Relaxed structures: InN

In InN, a fraction x of the N atoms was replaced by P. Every composition used one cell of 16 atoms with 8 of these sites, and the atoms and the lattice relaxed.

In4PN3 (P63mc), relaxed in r2SCAN (VASP):
{"group": "P6_3mc", "cell": {"a": 7.395, "c": 6.014}, "sites": [["In", "2b", "1/3", "2/3", 0.951], ["In", "6c", 0.1526, 0.3052, 0.5154], ["N", "6c", 0.1622, 0.3244, 0.8771], ["P", "2b", "1/3", "2/3", 0.3715]]}

In4PN3 (P63mc), relaxed in PBEsol (Quantum ESPRESSO):
{"group": "P6_3mc", "cell": {"a": 7.354, "c": 5.984}, "sites": [["In", "2b", "1/3", "2/3", 0.9496], ["In", "6c", 0.1524, 0.3048, 0.5159], ["N", "6c", 0.1622, 0.3245, 0.8773], ["P", "2b", "1/3", "2/3", 0.3707]]}

In2PN (Pmc21), relaxed in r2SCAN (VASP):
{"group": "Pmc2_1", "cell": {"a": 3.847, "b": 6.67, "c": 6.292}, "sites": [["In", "2a", 0, 0.364, 0.4696], ["In", "2b", 0.5, 0.197, 0.0305], ["N", "2a", 0, 0.3424, 0.1232], ["P", "2b", 0.5, 0.1742, 0.6267]]}

In8P7N (P3m1), relaxed in r2SCAN (VASP):
{"group": "P3m1", "cell": {"a": 8.177, "c": 6.692}, "sites": [["In", "1b", "1/3", "2/3", 0.988], ["In", "1c", "2/3", "1/3", 0.5523], ["In", "3d", 0.1661, 0.3321, 0.4933], ["In", "3d", 0.3664, 0.1832, 0.993], ["N", "1c", "2/3", "1/3", 0.8827], ["P", "1b", "1/3", "2/3", 0.3669], ["P", "3d", 0.164, 0.328, 0.8735], ["P", "3d", 0.3465, 0.1733, 0.377]]}

In8P7N (P3m1), relaxed in PBEsol (Quantum ESPRESSO):
{"group": "P3m1", "cell": {"a": 8.135, "c": 6.656}, "sites": [["In", "1a", 0, 0, 0.5538], ["In", "1c", "2/3", "1/3", 0.9867], ["In", "3d", 0.0014, 0.5007, 0.4931], ["In", "3d", 0.1496, 0.2993, 0.993], ["N", "1a", 0, 0, 0.8832], ["P", "1c", "2/3", "1/3", 0.3662], ["P", "3d", 0.0063, 0.5031, 0.8737], ["P", "3d", 0.1597, 0.3194, 0.377]]}

InP (P63mc), relaxed in r2SCAN (VASP):
{"group": "P6_3mc", "cell": {"a": 4.167, "c": 6.842}, "sites": [["In", "2b", "1/3", "2/3", 0.5002], ["P", "2b", "1/3", "2/3", 0.8748]]}
